Relaxed structures: AgCu2Zn3

Films of AgCu2Zn3 with (110) faces were cut to different thicknesses. Each has the bulk's composition, and bare surfaces. The in-plane lattice was held at the bulk's, and all atoms relaxed.

AgCu2Zn3 (P4/mmm), relaxed in PBEsol (our DFT code):
{"group": "P4/mmm", "cell": {"a": 2.82, "c": 10.012}, "sites": [["Ag", "1a", 0, 0, 0], ["Cu", "2g", 0, 0, 0.3457], ["Zn", "1d", 0.5, 0.5, 0.5], ["Zn", "2h", 0.5, 0.5, 0.19]]}

AgCu2Zn3 (P4/mmm), relaxed in r2SCAN+SOC (our DFT code):
{"group": "P4/mmm", "cell": {"a": 2.836, "c": 10.051}, "sites": [["Ag", "1a", 0, 0, 0], ["Cu", "2g", 0, 0, 0.3465], ["Zn", "1d", 0.5, 0.5, 0.5], ["Zn", "2h", 0.5, 0.5, 0.1916]]}

AgCu2Zn3 (P4/mmm), relaxed in WC (SIESTA):
{"group": "P4/mmm", "cell": {"a": 2.85, "c": 9.785}, "sites": [["Ag", "1a", 0, 0, 0], ["Cu", "2g", 0, 0, 0.3468], ["Zn", "1d", 0.5, 0.5, 0.5], ["Zn", "2h", 0.5, 0.5, 0.1924]]}

The (110) surface of AgCu2Zn3 (P4/mmm), 4.0 Å film, relaxed in r2SCAN (our DFT code):
12
Lattice="10.0569 0 0 0 4.0103 0 0 0 14.9939" pbc="T T F"
Zn 5.028 0 6.419
Ag 0 2.005 6.387
Zn 1.846 0 6.523
Zn 8.211 0 6.523
Cu 3.482 2.005 6.636
Cu 6.575 2.005 6.636
Cu 3.482 0 8.358
Cu 6.575 0 8.358
Zn 1.846 2.005 8.471
Zn 8.211 2.005 8.471
Ag 0 0 8.607
Zn 5.028 2.005 8.575

The (110) surface of AgCu2Zn3 (P4/mmm), 4.0 Å film, relaxed in PBEsol (our DFT code):
12
Lattice="10.0114 0 0 0 3.9876 0 0 0 14.9939" pbc="T T F"
Zn 5.006 0 6.406
Ag 0 1.994 6.418
Zn 1.827 0 6.506
Zn 8.184 0 6.506
Cu 3.458 1.994 6.647
Cu 6.554 1.994 6.647
Cu 3.458 0 8.346
Cu 6.554 0 8.346
Zn 1.827 1.994 8.488
Zn 8.184 1.994 8.488
Ag 0 0 8.575
Zn 5.006 1.994 8.588

The (110) surface of AgCu2Zn3 (P4/mmm), 4.0 Å film, relaxed in r2SCAN+SOC (our DFT code):
12
Lattice="10.0509 0 0 0 4.0107 0 0 0 14.9939" pbc="T T F"
Zn 5.025 0 6.413
Ag 0 2.005 6.389
Zn 1.845 0 6.524
Zn 8.206 0 6.524
Cu 3.483 2.005 6.636
Cu 6.568 2.005 6.636
Cu 3.483 0 8.358
Cu 6.568 0 8.358
Zn 1.845 2.005 8.47
Zn 8.206 2.005 8.47
Ag 0 0 8.605
Zn 5.025 2.005 8.581

The (110) surface of AgCu2Zn3 (P4/mmm), 4.0 Å film, relaxed in WC (SIESTA):
12
Lattice="9.7828 0 0 0 4.0314 0 0 0 14.9939" pbc="T T F"
Zn 4.891 0 6.35
Ag 0 2.016 6.364
Zn 1.817 0 6.527
Zn 7.966 0 6.527
Cu 3.427 2.016 6.601
Cu 6.356 2.016 6.601
Cu 3.427 0 8.393
Cu 6.356 0 8.393
Zn 1.817 2.016 8.467
Zn 7.966 2.016 8.467
Ag 0 0 8.63
Zn 4.891 2.016 8.644

The (110) surface of AgCu2Zn3 (P4/mmm), 6.0 Å film, relaxed in r2SCAN (our DFT code):
18
Lattice="10.0569 0 0 0 4.0103 0 0 0 16.9877" pbc="T T F"
Zn 5.028 0 6.354
Zn 1.979 0 6.482
Zn 8.077 0 6.482
Ag 0 2.005 6.46
Cu 3.53 2.005 6.566
Cu 6.527 2.005 6.566
Ag 0 0 8.494
Cu 3.541 0 8.494
Cu 6.516 0 8.494
Zn 1.916 2.005 8.494
Zn 5.028 2.005 8.494
Zn 8.141 2.005 8.494
Cu 3.53 2.005 10.422
Cu 6.527 2.005 10.422
Zn 1.979 0 10.506
Zn 8.077 0 10.506
Ag 0 2.005 10.527
Zn 5.028 0 10.634

The (110) surface of AgCu2Zn3 (P4/mmm), 6.0 Å film, relaxed in PBEsol (our DFT code):
18
Lattice="10.0114 0 0 0 3.9876 0 0 0 16.9877" pbc="T T F"
Zn 5.006 0 6.379
Zn 1.942 0 6.479
Zn 8.07 0 6.479
Ag 0 1.994 6.473
Cu 3.495 1.994 6.585
Cu 6.517 1.994 6.585
Ag 0 0 8.494
Cu 3.499 0 8.494
Cu 6.513 0 8.494
Zn 1.878 1.994 8.494
Zn 5.006 1.994 8.494
Zn 8.134 1.994 8.494
Cu 3.495 1.994 10.402
Cu 6.517 1.994 10.402
Zn 1.942 0 10.509
Zn 8.07 0 10.509
Ag 0 1.994 10.514
Zn 5.006 0 10.609

The (110) surface of AgCu2Zn3 (P4/mmm), 6.0 Å film, relaxed in r2SCAN+SOC (our DFT code):
18
Lattice="10.0509 0 0 0 4.0107 0 0 0 16.9877" pbc="T T F"
Zn 5.025 0 6.354
Zn 1.977 0 6.483
Zn 8.074 0 6.483
Ag 0 2.005 6.462
Cu 3.527 2.005 6.566
Cu 6.523 2.005 6.566
Ag 0 0 8.494
Cu 3.538 0 8.494
Cu 6.513 0 8.494
Zn 1.915 2.005 8.494
Zn 5.025 2.005 8.494
Zn 8.136 2.005 8.494
Cu 3.527 2.005 10.422
Cu 6.523 2.005 10.422
Zn 1.977 0 10.504
Zn 8.074 0 10.504
Ag 0 2.005 10.526
Zn 5.025 0 10.633

The (110) surface of AgCu2Zn3 (P4/mmm), 6.0 Å film, relaxed in WC (SIESTA):
18
Lattice="9.7828 0 0 0 4.0314 0 0 0 16.9877" pbc="T T F"
Zn 4.891 0 6.368
Ag 0 2.016 6.43
Zn 1.913 0 6.485
Zn 7.87 0 6.485
Cu 3.419 2.016 6.532
Cu 6.363 2.016 6.532
Ag 0 0 8.494
Cu 3.435 0 8.494
Cu 6.347 0 8.494
Zn 1.857 2.016 8.494
Zn 4.891 2.016 8.494
Zn 7.926 2.016 8.494
Zn 1.913 0 10.503
Zn 7.87 0 10.503
Cu 3.419 2.016 10.456
Cu 6.363 2.016 10.456
Zn 4.891 0 10.62
Ag 0 2.016 10.558

The (110) surface of AgCu2Zn3 (P4/mmm), 8.0 Å film, relaxed in r2SCAN (our DFT code):
24
Lattice="10.0569 0 0 0 4.0103 0 0 0 18.9816" pbc="T T F"
Ag 0 2.005 6.389
Zn 1.969 0 6.455
Zn 5.028 0 6.454
Zn 8.088 0 6.455
Cu 3.506 2.005 6.614
Cu 6.551 2.005 6.614
Ag 0 0 8.45
Cu 3.441 0 8.524
Cu 6.616 0 8.524
Zn 1.86 2.005 8.467
Zn 5.028 2.005 8.539
Zn 8.197 2.005 8.467
Zn 5.028 0 10.443
Zn 1.86 0 10.515
Zn 8.197 0 10.515
Ag 0 2.005 10.532
Cu 3.441 2.005 10.457
Cu 6.616 2.005 10.457
Cu 3.506 0 12.368
Cu 6.551 0 12.368
Zn 1.969 2.005 12.527
Zn 5.028 2.005 12.527
Zn 8.088 2.005 12.527
Ag 0 0 12.593

The (110) surface of AgCu2Zn3 (P4/mmm), 8.0 Å film, relaxed in PBEsol (our DFT code):
24
Lattice="10.0114 0 0 0 3.9876 0 0 0 18.9816" pbc="T T F"
Ag 0 1.994 6.414
Zn 1.93 0 6.46
Zn 5.006 0 6.465
Zn 8.082 0 6.46
Cu 3.48 1.994 6.632
Cu 6.532 1.994 6.632
Ag 0 0 8.46
Cu 3.416 0 8.52
Cu 6.595 0 8.52
Zn 1.836 1.994 8.477
Zn 8.175 1.994 8.477
Zn 5.006 1.994 8.551
Zn 5.006 0 10.431
Zn 1.836 0 10.505
Zn 8.175 0 10.505
Ag 0 1.994 10.522
Cu 3.416 1.994 10.462
Cu 6.595 1.994 10.462
Cu 3.48 0 12.35
Cu 6.532 0 12.35
Zn 1.93 1.994 12.522
Zn 5.006 1.994 12.517
Zn 8.082 1.994 12.522
Ag 0 0 12.568

The (110) surface of AgCu2Zn3 (P4/mmm), 8.0 Å film, relaxed in r2SCAN+SOC (our DFT code):
24
Lattice="10.0509 0 0 0 4.0107 0 0 0 18.9816" pbc="T T F"
Zn 5.025 0 6.449
Ag 0 2.005 6.391
Zn 1.966 0 6.455
Zn 8.085 0 6.455
Cu 3.504 2.005 6.614
Cu 6.547 2.005 6.614
Ag 0 0 8.451
Cu 3.44 0 8.521
Cu 6.611 0 8.521
Zn 1.859 2.005 8.467
Zn 5.025 2.005 8.54
Zn 8.192 2.005 8.467
Zn 5.025 0 10.442
Zn 1.859 0 10.514
Zn 8.192 0 10.514
Ag 0 2.005 10.531
Cu 3.44 2.005 10.46
Cu 6.611 2.005 10.46
Cu 3.504 0 12.368
Cu 6.547 0 12.368
Zn 1.966 2.005 12.526
Zn 5.025 2.005 12.533
Zn 8.085 2.005 12.526
Ag 0 0 12.591

The (110) surface of AgCu2Zn3 (P4/mmm), 8.0 Å film, relaxed in WC (SIESTA):
24
Lattice="9.7828 0 0 0 4.0314 0 0 0 18.9816" pbc="T T F"
Zn 4.891 0 6.412
Ag 0 2.016 6.394
Zn 1.904 0 6.461
Zn 7.879 0 6.461
Cu 3.402 2.016 6.55
Cu 6.38 2.016 6.55
Ag 0 0 8.466
Cu 3.379 0 8.502
Cu 6.404 0 8.502
Zn 1.84 2.016 8.477
Zn 4.891 2.016 8.507
Zn 7.942 2.016 8.477
Zn 1.84 0 10.504
Zn 4.891 0 10.474
Zn 7.942 0 10.504
Ag 0 2.016 10.516
Cu 3.379 2.016 10.48
Cu 6.404 2.016 10.48
Cu 3.402 0 12.432
Cu 6.38 0 12.432
Zn 1.904 2.016 12.52
Zn 7.879 2.016 12.52
Ag 0 0 12.588
Zn 4.891 2.016 12.57
